Relaxed structures: Hg2PF

Hydrostatic pressure was applied to Hg2PF. The atoms and the lattice relaxed at each pressure.

Hg2PF (R3m), at 1.5 GPa, relaxed in PBEsol (Quantum ESPRESSO):
{"group": "R3m", "cell": {"a": 4.206, "c": 17.379}, "sites": [["F", "3a", 0, 0, 0.3778], ["Hg", "3a", 0, 0, 0.2355], ["Hg", "3a", 0, 0, 0.7484], ["P", "3a", 0, 0, 0.8883]]}

Hg2PF (R3m), at 3 GPa, relaxed in PBEsol (Quantum ESPRESSO):
{"group": "R3m", "cell": {"a": 4.336, "c": 13.36}, "sites": [["F", "3a", 0, 0, 0.4241], ["Hg", "3a", 0, 0, 0.2371], ["Hg", "3a", 0, 0, 0.7024], ["P", "3a", 0, 0, 0.8863]]}

Hg2PF (R3m), at 4.5 GPa, relaxed in PBEsol (Quantum ESPRESSO):
{"group": "R3m", "cell": {"a": 4.333, "c": 13.067}, "sites": [["F", "3a", 0, 0, 0.5734], ["Hg", "3a", 0, 0, 0.2998], ["Hg", "3a", 0, 0, 0.7644], ["P", "3a", 0, 0, 0.1124]]}

Hg2PF (R3m), at 6 GPa, relaxed in PBEsol (Quantum ESPRESSO):
{"group": "R3m", "cell": {"a": 4.329, "c": 12.809}, "sites": [["F", "3a", 0, 0, 0.4287], ["Hg", "3a", 0, 0, 0.2335], ["Hg", "3a", 0, 0, 0.6986], ["P", "3a", 0, 0, 0.8892]]}
